Crystal record: Sr3Cr2MnO9 (P63/mmc)

The starting structure is that of SrMnO3 (P63/mmc), with the Mn on one of its sites replaced by Cr.

VASP relaxed the atoms and the lattice in PBE+U, with PBE PAW potentials (O, Cr_pv, Mn_pv, Sr_sv), a 520 eV cutoff, Gaussian smearing of 0.05 eV, U = 3.7 eV on Cr d, U = 3.9 eV on Mn d and 5×5×2 k-points along the computed cell's own vectors. r2SCAN was run once at that geometry, with no U, from the same starting spins. Its potential for Cr has the 3p shell in the core. The spins are collinear and spin–orbit coupling is left out, so no moment has an orbital part. An atom's moment is the part within a sphere round it, so the atoms' moments needn't add up to the cell's. In a test, such moments on V to Ni lay typically 0.2 to 0.4 μB from measured ordered moments. In a test, a search of spin orders like the one below ended with antiparallel spins for three in four known antiferromagnets, and with parallel ones for seven in eight ferromagnets.

Computing times, on virtual CPUs of a shared Intel Xeon server
Method | k-points | Work | Runs | Total CPU time
PBE+U (VASP) | 5×5×2 | 1 cell of 30 atoms, relaxed | 7 | 16 h
r2SCAN (VASP) | 5×5×2 | 1 cell of 30 atoms, fixed geometry | 1 | 84 min
A total includes any relaxation, mostly from another method's geometry, and further runs for band edges, spin states, other properties or references, whose cells and meshes can differ.

A machine-learned potential finds that the relaxed structure, once disturbed, distorts and gains about 8 meV per atom or more. The PBE+U formation energy is against the pure elements, each relaxed by the same method but with no U on Cr or Mn. It includes the fitted corrections of Wang et al. (2021) that the Materials Project uses: −0.687 eV for each O, −1.999 eV for each Cr and −1.668 eV for each Mn. In a test on known compounds, such values lay typically 0.05 eV per atom from measured enthalpies, and over 0.18 in one case of ten. It doesn't show whether the crystal is stable against other compounds.

The crystal is hexagonal (P63/mmc). Its 30-atom cell in extended XYZ format, in Å:
30
Lattice="5.5099 0 0 -2.7549 4.7717 0 0 0 13.6652" pbc="T T T"
O 0 4.642 10.249
O -1.265 2.451 10.249
O 1.265 2.451 10.249
O 2.755 0.13 3.416
O 4.02 2.321 3.416
O 1.49 2.321 3.416
O 0 1.57 12.569
O 1.395 3.987 12.569
O -1.395 3.987 12.569
O 2.755 3.201 1.096
O 1.36 0.785 1.096
O 4.15 0.785 1.096
O 2.755 3.201 5.737
O 1.36 0.785 5.737
O 4.15 0.785 5.737
O 0 1.57 7.928
O 1.395 3.987 7.928
O -1.395 3.987 7.928
Cr 2.755 1.591 2.12
Cr 0 3.181 11.545
Cr 0 3.181 8.953
Cr 2.755 1.591 4.712
Mn 0 0 0
Mn 0 0 6.833
Sr 0 0 10.249
Sr 0 0 3.416
Sr 2.755 1.591 12.414
Sr 0 3.181 1.251
Sr 0 3.181 5.582
Sr 2.755 1.591 8.083

Spin moments in μB, in the same order of atoms:
PBE+U: 0.00 0.00 0.00 0.00 0.00 0.00 −0.01 −0.01 −0.01 −0.01 −0.01 −0.01 0.01 0.01 0.01 0.01 0.01 0.01 2.03 2.03 −2.03 −2.03 −2.95 2.95 0.00 0.00 0.00 0.00 0.00 0.00
r2SCAN: 0.00 0.00 0.00 0.00 0.00 0.00 −0.08 −0.08 −0.08 −0.08 −0.08 −0.08 0.08 0.08 0.08 0.08 0.08 0.08 2.06 2.06 −2.06 −2.06 −2.64 2.64 0.00 0.00 0.00 0.00 0.00 0.00

Property | Method and value
Net spin moment of the 30-atom cell | PBE+U gives 0.00 μB, r2SCAN gives 0.00 μB
Formation energy | PBE+U gives −2.547 eV/atom
Volume | PBE+U gives 11.98 Å³ per atom

In PBE+U the state given has antiparallel spins that cancel, and a gap at the computed k-points. Its spins started with sizes of 4 μB on Cr and 5 μB on Mn. The crystal was first relaxed from a start with parallel spins, and two other patterns of signs were then tried at that geometry. The lower lay 172 meV per atom of Cr or Mn below the first state, so it was relaxed in its turn and is the one given. The first had parallel spins, with a net moment of 14.00 μB for this cell. An order that wasn't tried may lie lower. The relaxation kept the symmetry of the atoms and their starting spins. Any distortions of under 0.02 Å were then averaged out.